Relaxed structures: SnSi6C2Ge5

One point defect at a time was put into SnSi6C2Ge5: C vacancy (next to 3 Si and 1 Sn); Si vacancy (site 2 of 6). The perfect cell has 28 atoms. Its lattice was held, and the atoms relaxed.

A neutral C vacancy (next to 3 Si and 1 Sn) in SnSi6C2Ge5 (P1), 28-atom cell, relaxed in r2SCAN:
27
Lattice="-6.2309 1.8496 0.0169 0.0017 7.4042 0.0052 1.1606 -3.7096 -11.0872" pbc="T T T"
C 0.675 1.842 -10.181
Sn -0.039 -1.906 -10.002
Sn -1.487 1.863 -9.44
Si -4.669 3.745 -8.438
Ge -2.263 4.192 -8.367
Ge -2.306 -0.385 -8.279
Si -4.662 -0.033 -7.956
Ge -5.168 1.966 -6.884
Ge -5.262 5.438 -6.823
Si -1.227 0.021 -6.194
Si -1.289 3.728 -6.211
Ge -1.816 1.869 -4.862
Ge -1.746 5.566 -4.87
Si -4.168 1.875 -4.742
Si -4.116 5.487 -4.734
Ge -4.658 7.381 -3.454
Ge -4.663 3.675 -3.346
Si -0.73 5.532 -2.751
Si -0.739 1.853 -2.676
C -1.153 -0.164 -1.827
C -1.216 3.833 -1.8
Si -3.071 7.362 -1.621
Si -3.121 3.71 -1.532
Ge -4.091 5.566 -0.483
Ge -3.828 1.793 -0.348
Si -0.265 3.938 -0.129
Si -0.191 7.145 -0.137

A neutral C vacancy (next to 3 Si and 1 Sn) in SnSi6C2Ge5 (P1), 28-atom cell, relaxed in PBEsol:
27
Lattice="-6.2112 1.8438 0.0097 0.0004 7.3765 0.0001 1.147 -3.6883 -11.0501" pbc="T T T"
C 0.637 1.85 -10.177
Sn 0.11 -1.896 -9.924
Sn -1.488 1.881 -9.411
Si -4.658 3.757 -8.469
Ge -2.266 4.31 -8.545
Ge -2.205 -0.387 -8.283
Si -4.541 -0.024 -7.892
Ge -5.113 1.994 -6.878
Ge -5.254 5.416 -6.817
Si -1.335 3.734 -6.306
Si -1.19 0.033 -6.164
Ge -1.803 1.9 -4.86
Ge -1.758 5.532 -4.88
Si -4.159 1.882 -4.718
Si -4.133 5.442 -4.698
Ge -4.683 7.356 -3.441
Ge -4.672 3.644 -3.267
Si -0.777 5.492 -2.732
Si -0.783 1.851 -2.63
C -1.193 -0.154 -1.847
C -1.236 3.78 -1.788
Si -3.09 7.349 -1.612
Si -3.121 3.624 -1.448
Ge -4.098 5.534 -0.501
Ge -3.893 1.728 -0.207
Si -0.214 7.107 -0.192
Si -0.272 3.933 -0.138
